Crystal record: La2In2SiGe3 (P3m1)

La2In2SiGe3 was derived from LaAlSi2 (P-3m1) by replacing Al by In, then replacing 75% of the Si by Ge in an ordered pattern.

r2SCAN: meta-GGA DFT, gave the structure
PBEsol: plane-wave DFT, relaxed for itself
MACE-MPA-0: machine-learned potential, relaxed for itself

Computing times, on virtual CPUs of a shared AMD EPYC server
Method | k-points | One run
r2SCAN | 11×11×4 | 94 s on 1 CPU
PBEsol | 11×11×4 | 64 s on 1 CPU
MACE-MPA-0 | n/a | under 1 s on 1 CPU
One run is the wall time to compute the 8-atom cell from scratch, at fixed geometry with those k-points, plus any analysis of its bands, orbitals and charges, which differs between methods.

The density of states is a broadened average over interpolated bands, and can be 20% or more from the value at the Fermi level itself.

Property | Method and value
Formation energy (eV/atom) | r2SCAN gives −0.547, PBEsol gives −0.503, MACE-MPA-0 gives −0.470
Volume per atom (Å³) | r2SCAN gives 24.72, PBEsol gives 23.88, MACE-MPA-0 gives 24.94
Bulk modulus (GPa) | PBEsol gives 67, MACE-MPA-0 gives 58
Density of states within 0.4 eV of E_F (states/eV per atom) | r2SCAN gives 0.33, PBEsol gives 0.37
Shear modulus (GPa) | PBEsol gives 30, MACE-MPA-0 gives 19
Debye temperature from elasticity (K) | PBEsol gives 246, MACE-MPA-0 gives 202

It has no band gap in r2SCAN.

At 0 K, r2SCAN finds no imaginary vibration at the zone centre. Its r2SCAN energy of mixing from LaInSi2 and LaInGe2 in the P-3m1 structure is −8 meV/atom.

The crystal is trigonal (P3m1). Its primitive cell in fractional coordinates:
a, b, c = 4.394, 4.394, 11.829 Å; α, β, γ = 90°, 90°, 120°
In 0.3333 0.6667 0.4129
In 0.6667 0.3333 0.5872
Ge 0.3333 0.6667 0.0095
Ge 0.3333 0.6667 0.6621
Ge 0.6667 0.3333 0.3378
Si 0.6667 0.3333 0.9904
La 0 0 0.1725
La 0 0 0.8276